Crystal record: AgCuCoSn (Pmm2)

AgCuCoSn was built from AgCuNiSn (Pm; itself made from Ag3Sn by substitution) by replacing Ni by Co.

PBEsol: plane-wave DFT (VASP), gave the structure
PET-OMat-S: machine-learned potential, relaxed for itself
r2SCAN: meta-GGA DFT (VASP), relaxed for itself

Computing times, on virtual CPUs of a shared server
Method | k-points | One run
PBEsol (VASP) | 10×10×6 | 3 min on 6 CPUs
r2SCAN (VASP) | 10×10×6 | 3.7 min on 16 CPUs
PET-OMat-S | n/a | under 1 s on 1 CPU
One run is the wall time to compute the 8-atom cell from scratch, at fixed geometry with those k-points, plus any analysis of its bands, orbitals and charges, which differs between methods.

The density of states is a broadened average over interpolated bands, and can be 20% or more from the value at the Fermi level itself. The properties listed below are for a state with no moment on Co.

Orthorhombic, Pmm2 (No. 25), with a = 3.968 Å, b = 4.007 Å, c = 7.358 Å
Co 1a (0, 0, 0.261), 1d (1/2, 1/2, 0.261)
Cu 1b (0, 1/2, 0.481), 1a (0, 0, 0.736)
Ag 1c (1/2, 0, 0.008), 1d (1/2, 1/2, 0.741)
Sn 1b (0, 1/2, 0.040), 1c (1/2, 0, 0.473)

Property | Method and value
Formation energy (eV/atom) | PBEsol gives 0.065, PET-OMat-S gives 0.098
Volume per atom (Å³) | PBEsol gives 14.62, PET-OMat-S gives 15.41, r2SCAN gives 14.93
Bulk modulus (GPa) | PET-OMat-S gives 106
Density of states at E_F (states/eV per atom) | PBEsol gives 0.46, r2SCAN gives 0.38

It has no band gap in PBEsol, and the states at the Fermi level are mainly Co d. Local-orbital PBE in the program SIESTA has no result, as its relaxation didn't settle in 14 steps.

At 0 K, PET-OMat-S finds no imaginary vibration in a supercell of 32 atoms. In PBEsol it is unstable against its elements.